Relaxed structures: Sn4S5Se3

In Sn4S5Se3 at 4 GPa, every Sn atom was replaced by Ge, Hf or Pt. Each began in the structure of Sn4S5Se3, and the atoms and the lattice relaxed at 4 GPa within its symmetry.

Ge4S5Se3 (P1), at 4 GPa, relaxed in PBE+D3(BJ):
12
Lattice="0.0006 3.4511 -0.0008 -1.4705 -0.0015 5.7711 11.2888 -1.7234 -0.1263" pbc="T T T"
S 0.05 -0.003 0.019
Ge 4.197 1.728 0.048
Ge 9.748 0 0.503
Se 8.028 1.726 1.107
S 5.279 0.003 1.371
Se 2.22 1.727 1.595
Ge 3.444 0.002 2.938
S -0.681 1.722 2.915
Ge 9.023 1.724 3.414
S 7.448 -0.001 4.023
Se 4.711 1.728 4.263
S 1.64 0.001 4.519

Hf4S5Se3 (Cm), at 4 GPa, relaxed in PBE+D3(BJ):
{"group": "Cm", "cell": {"a": 23.528, "b": 3.588, "c": 6.205, "beta": 104.69}, "sites": [["Hf", "2a", 0.1863, 0.5, 0.0134], ["Hf", "2a", 0.1868, 0, 0.5145], ["Hf", "2a", 0.4396, 0, 0.11], ["Hf", "2a", 0.4401, 0.5, 0.6144], ["S", "2a", 0.003, 0, 0.0071], ["S", "2a", 0.003, 0.5, 0.5059], ["S", "2a", 0.1231, 0, 0.7858], ["S", "2a", 0.2499, 0, 0.2424], ["S", "2a", 0.376, 0, 0.7162], ["Se", "2a", 0.1154, 0.5, 0.2801], ["Se", "2a", 0.2585, 0.5, 0.7489], ["Se", "2a", 0.3679, 0.5, 0.2111]]}

Pt4S5Se3 (Cm), at 4 GPa, relaxed in PBE+D3(BJ):
{"group": "Cm", "cell": {"a": 20.533, "b": 3.591, "c": 6.215, "beta": 107.12}, "sites": [["Pt", "2a", 0.0603, 0, 0.3879], ["Pt", "2a", 0.0615, 0.5, 0.8947], ["Pt", "2a", 0.313, 0.5, 0.4819], ["Pt", "2a", 0.3138, 0, 0.9842], ["S", "2a", 0.0007, 0.5, 0.5014], ["S", "2a", 0.1212, 0.5, 0.2846], ["S", "2a", 0.254, 0.5, 0.7569], ["S", "2a", 0.3731, 0.5, 0.2103], ["S", "2a", 0.4978, 0.5, 0.9944], ["Se", "2a", 0.1297, 0, 0.7902], ["Se", "2a", 0.2417, 0, 0.2485], ["Se", "2a", 0.3832, 0, 0.7151]]}
